Magnetic moments of SrNi5P3 (Cmcm)

The starting structure is Materials Project mp-18632.

Method
VASP relaxed the atoms and the lattice in PBE, with PBE PAW potentials (P, Ni_pv, Sr_sv), a 520 eV cutoff, Gaussian smearing of 0.1 eV and 8×8×2 k-points along the computed cell's own vectors. The spins are collinear and spin–orbit coupling is left out, so no moment has an orbital part. An atom's moment is the part within a sphere round it, so the atoms' moments needn't add up to the cell's.

Computing times, on virtual CPUs of a shared server
Method | k-points | Work | Runs | Total CPU time
PBE (VASP) | 8×8×2 | 1 cell of 18 atoms, relaxed | 4 | 6.8 h
A total includes any relaxation, mostly from another method's geometry, and further runs for band edges, spin states, other properties or references, whose cells and meshes can differ.

The PBE formation energy is against the pure elements, each relaxed by the same method, and has no fitted corrections. In a test on known compounds, such values lay typically 0.05 eV per atom from measured enthalpies, and over 0.18 in one case of ten. It doesn't show whether the crystal is stable against other compounds.

Results
Net spin moment of the 18-atom cell: PBE gives 0.00 μB
Formation energy: PBE gives −0.720 eV/atom
Volume: PBE gives 13.64 Å³ per atom

In PBE the state given has no atom with a moment of 0.1 μB or more, and no gap or one of under 0.1 eV. Its spins started with sizes of 1.5 μB on Ni. The crystal was first relaxed from a start with parallel spins, and two other patterns of signs were then tried at that geometry. Both ended with much the same moments as the first. An order that wasn't tried may lie lower. The relaxation kept the symmetry of the atoms and their starting spins. Any distortions of under 0.02 Å were then averaged out.

Structure
The crystal is orthorhombic (Cmcm). Its 18-atom cell in POSCAR format:
SrNi5P3
1.0
1.8054 -5.8739 0
1.8054 5.8739 0
0 0 11.5764
P Ni Sr
6 10 2
Direct
0.8854 0.1146 0.75
0.1146 0.8854 0.25
0.3814 0.6186 0.463
0.6186 0.3814 0.537
0.6186 0.3814 0.963
0.3814 0.6186 0.037
0.4502 0.5498 0.8548
0.4502 0.5498 0.6452
0.8021 0.1979 0.5679
0.1979 0.8021 0.4321
0.1979 0.8021 0.0679
0.8021 0.1979 0.9321
0 0 0
0 0 0.5
0.5498 0.4502 0.3548
0.5498 0.4502 0.1452
0.1624 0.8376 0.75
0.8376 0.1624 0.25

Spin moments in μB, in the same order of atoms:
PBE: 0.00 0.00 0.00 0.00 0.00 0.00 0.00 0.00 0.00 0.00 0.00 0.00 0.00 0.00 0.00 0.00 0.00 0.00